Relaxed structures: TiAu3Zn2

In TiAu3Zn2, one Zn atom in 8 was replaced by Li, Mg or Cu. All runs used one cell of 24 atoms, in which the atoms and the lattice relaxed.

TiAu3Zn2 (P4/mmm), spin-polarized, relaxed in r2SCAN:
{"group": "P4/mmm", "cell": {"a": 3.067, "c": 10.258}, "sites": [["Au", "1d", 0.5, 0.5, 0.5], ["Au", "2h", 0.5, 0.5, 0.1758], ["Ti", "1a", 0, 0, 0], ["Zn", "2g", 0, 0, 0.3375]]}

TiAu3Zn2 (P4/mmm), spin-polarized, relaxed in PBEsol:
{"group": "P4/mmm", "cell": {"a": 3.051, "c": 10.145}, "sites": [["Au", "1d", 0.5, 0.5, 0.5], ["Au", "2h", 0.5, 0.5, 0.1742], ["Ti", "1a", 0, 0, 0], ["Zn", "2g", 0, 0, 0.3368]]}

TiAu3Zn2 (P4/mmm), spin-polarized, relaxed in r2SCAN+D3(BJ)-ATM:
{"group": "P4/mmm", "cell": {"a": 3.057, "c": 10.227}, "sites": [["Au", "1d", 0.5, 0.5, 0.5], ["Au", "2h", 0.5, 0.5, 0.176], ["Ti", "1a", 0, 0, 0], ["Zn", "2g", 0, 0, 0.3376]]}

Li substituting for Zn in TiAu3Zn2 (P4/mmm), 1 in 8, spin-polarized, relaxed in r2SCAN:
{"group": "I4mm", "cell": {"a": 6.156, "c": 20.26}, "sites": [["Au", "8c", 0.2488, 0.2488, 0.0889], ["Au", "8c", 0.2489, 0.2489, 0.4116], ["Au", "8c", 0.2498, 0.2498, 0.7495], ["Li", "2a", 0, 0, 0.1702], ["Ti", "2a", 0, 0, 0.4998], ["Ti", "2a", 0, 0, 0.9998], ["Ti", "4b", 0, 0.5, 0.0008], ["Zn", "2a", 0, 0, 0.3285], ["Zn", "2a", 0, 0, 0.6686], ["Zn", "2a", 0, 0, 0.8318], ["Zn", "4b", 0, 0.5, 0.1692], ["Zn", "4b", 0, 0.5, 0.3306]]}

Li substituting for Zn in TiAu3Zn2 (P4/mmm), 1 in 8, spin-polarized, relaxed in PBEsol:
{"group": "I4mm", "cell": {"a": 6.105, "c": 20.15}, "sites": [["Au", "8c", 0.2488, 0.2488, 0.088], ["Au", "8c", 0.249, 0.249, 0.4125], ["Au", "8c", 0.2497, 0.2497, 0.7495], ["Li", "2a", 0, 0, 0.17], ["Ti", "2a", 0, 0, 0.4999], ["Ti", "2a", 0, 0, 0.9997], ["Ti", "4b", 0, 0.5, 0.0009], ["Zn", "2a", 0, 0, 0.329], ["Zn", "2a", 0, 0, 0.6683], ["Zn", "2a", 0, 0, 0.832], ["Zn", "4b", 0, 0.5, 0.1689], ["Zn", "4b", 0, 0.5, 0.3309]]}

Li substituting for Zn in TiAu3Zn2 (P4/mmm), 1 in 8, spin-polarized, relaxed in r2SCAN+D3(BJ)-ATM:
{"group": "I4mm", "cell": {"a": 6.137, "c": 20.189}, "sites": [["Au", "8c", 0.2486, 0.2486, 0.0891], ["Au", "8c", 0.249, 0.249, 0.4115], ["Au", "8c", 0.2499, 0.2499, 0.7494], ["Li", "2a", 0, 0, 0.1702], ["Ti", "2a", 0, 0, 0.4999], ["Ti", "2a", 0, 0, 0.9998], ["Ti", "4b", 0, 0.5, 0.0008], ["Zn", "2a", 0, 0, 0.3285], ["Zn", "2a", 0, 0, 0.6686], ["Zn", "2a", 0, 0, 0.8317], ["Zn", "4b", 0, 0.5, 0.1693], ["Zn", "4b", 0, 0.5, 0.3305]]}

Mg substituting for Zn in TiAu3Zn2 (P4/mmm), 1 in 8, spin-polarized, relaxed in r2SCAN:
{"group": "I4mm", "cell": {"a": 6.151, "c": 20.582}, "sites": [["Au", "8c", 0.2459, 0.2459, 0.7513], ["Au", "8c", 0.2475, 0.2475, 0.5867], ["Au", "8c", 0.2491, 0.2491, 0.412], ["Mg", "2a", 0, 0, 0.1698], ["Ti", "2a", 0, 0, 0.4978], ["Ti", "2a", 0, 0, 0.9998], ["Ti", "4b", 0, 0.5, 0.4998], ["Zn", "2a", 0, 0, 0.3295], ["Zn", "2a", 0, 0, 0.6683], ["Zn", "2a", 0, 0, 0.8345], ["Zn", "4b", 0, 0.5, 0.1688], ["Zn", "4b", 0, 0.5, 0.3317]]}

Mg substituting for Zn in TiAu3Zn2 (P4/mmm), 1 in 8, spin-polarized, relaxed in PBEsol:
{"group": "I4mm", "cell": {"a": 6.115, "c": 20.385}, "sites": [["Au", "8c", 0.2453, 0.2453, 0.7514], ["Au", "8c", 0.2475, 0.2475, 0.5857], ["Au", "8c", 0.2491, 0.2491, 0.4128], ["Mg", "2a", 0, 0, 0.1698], ["Ti", "2a", 0, 0, 0.4979], ["Ti", "2a", 0, 0, 0.9997], ["Ti", "4b", 0, 0.5, 0.4998], ["Zn", "2a", 0, 0, 0.3298], ["Zn", "2a", 0, 0, 0.6678], ["Zn", "2a", 0, 0, 0.835], ["Zn", "4b", 0, 0.5, 0.1684], ["Zn", "4b", 0, 0.5, 0.3321]]}

Mg substituting for Zn in TiAu3Zn2 (P4/mmm), 1 in 8, spin-polarized, relaxed in r2SCAN+D3(BJ)-ATM:
{"group": "I4mm", "cell": {"a": 6.132, "c": 20.512}, "sites": [["Au", "8c", 0.2461, 0.2461, 0.7512], ["Au", "8c", 0.2475, 0.2475, 0.5868], ["Au", "8c", 0.2492, 0.2492, 0.4119], ["Mg", "2a", 0, 0, 0.1698], ["Ti", "2a", 0, 0, 0.4979], ["Ti", "2a", 0, 0, 0.9998], ["Ti", "4b", 0, 0.5, 0.4998], ["Zn", "2a", 0, 0, 0.3295], ["Zn", "2a", 0, 0, 0.6684], ["Zn", "2a", 0, 0, 0.8343], ["Zn", "4b", 0, 0.5, 0.1688], ["Zn", "4b", 0, 0.5, 0.3317]]}

Cu substituting for Zn in TiAu3Zn2 (P4/mmm), 1 in 8, spin-polarized, relaxed in r2SCAN:
{"group": "I4mm", "cell": {"a": 6.15, "c": 20.272}, "sites": [["Au", "8c", 0.2486, 0.2486, 0.089], ["Au", "8c", 0.2487, 0.2487, 0.2494], ["Au", "8c", 0.25, 0.25, 0.4117], ["Cu", "2a", 0, 0, 0.1693], ["Ti", "2a", 0, 0, 0.0002], ["Ti", "2a", 0, 0, 0.5007], ["Ti", "4b", 0, 0.5, 0.0005], ["Zn", "2a", 0, 0, 0.3304], ["Zn", "2a", 0, 0, 0.6689], ["Zn", "2a", 0, 0, 0.8297], ["Zn", "4b", 0, 0.5, 0.1691], ["Zn", "4b", 0, 0.5, 0.3307]]}

Cu substituting for Zn in TiAu3Zn2 (P4/mmm), 1 in 8, spin-polarized, relaxed in PBEsol:
{"group": "I4mm", "cell": {"a": 6.1, "c": 20.154}, "sites": [["Au", "8c", 0.2483, 0.2483, 0.2493], ["Au", "8c", 0.249, 0.249, 0.0881], ["Au", "8c", 0.2497, 0.2497, 0.9126], ["Cu", "2a", 0, 0, 0.1685], ["Ti", "2a", 0, 0, 0.0005], ["Ti", "2a", 0, 0, 0.5006], ["Ti", "4b", 0, 0.5, 0.0005], ["Zn", "2a", 0, 0, 0.331], ["Zn", "2a", 0, 0, 0.6689], ["Zn", "2a", 0, 0, 0.8298], ["Zn", "4b", 0, 0.5, 0.1688], ["Zn", "4b", 0, 0.5, 0.331]]}

Cu substituting for Zn in TiAu3Zn2 (P4/mmm), 1 in 8, spin-polarized, relaxed in r2SCAN+D3(BJ)-ATM:
{"group": "I4mm", "cell": {"a": 6.132, "c": 20.206}, "sites": [["Au", "8c", 0.2487, 0.2487, 0.2494], ["Au", "8c", 0.2487, 0.2487, 0.0891], ["Au", "8c", 0.2499, 0.2499, 0.9116], ["Cu", "2a", 0, 0, 0.1693], ["Ti", "2a", 0, 0, 0.0003], ["Ti", "2a", 0, 0, 0.5006], ["Ti", "4b", 0, 0.5, 0.0005], ["Zn", "2a", 0, 0, 0.3304], ["Zn", "2a", 0, 0, 0.669], ["Zn", "2a", 0, 0, 0.8296], ["Zn", "4b", 0, 0.5, 0.1691], ["Zn", "4b", 0, 0.5, 0.3307]]}
